Computed properties of CuGaS2 (P-6m2)

CuGaS2 was derived from InGaSe2 (P-6m2; itself made from InSe by substitution) by replacing Se by S, then replacing In by Cu.

Structure relaxed by PBE+D3(BJ) in the program VASP.

Computing times, on virtual CPUs of a shared server
Method | k-points | One run
PBE+D3(BJ) (VASP) | 12×12×3 | 4.6 min on 2 CPUs
One run is the wall time to compute the 8-atom cell from scratch, at fixed geometry with those k-points, plus any analysis of its bands, orbitals and charges, which differs between methods.

A machine-learned potential finds that this structure, once disturbed, distorts and gains at least 62 meV per atom. The density of states is a broadened average over interpolated bands, and can be 20% or more from the value at the Fermi level itself. The formation energy's elemental references include the S8 molecule. The spins were started parallel, and another order may lie lower.

The crystal is hexagonal, P-6m2 (No. 187), with a = 3.694 Å, c = 13.596 Å. Its sites are Ga 2g (0, 0, 0.0902); S 2h (1/3, 2/3, 0.1662), 2g (0, 0, 0.3851); Cu 2i (2/3, 1/3, 0.4025).

Method | Formation energy (eV/atom) | Spin moment per atom (μB) | Volume per atom (Å³) | Density of states at E_F (states/eV per atom)
PBE+D3(BJ) | −0.324 | 0.12 | 20.08 | 0.35

It has no band gap in PBE+D3(BJ), and the states at the Fermi level are mainly S p and Cu d.

A sample of this composition has been made, with a cell that fits I-42d (Romero et al., 2011).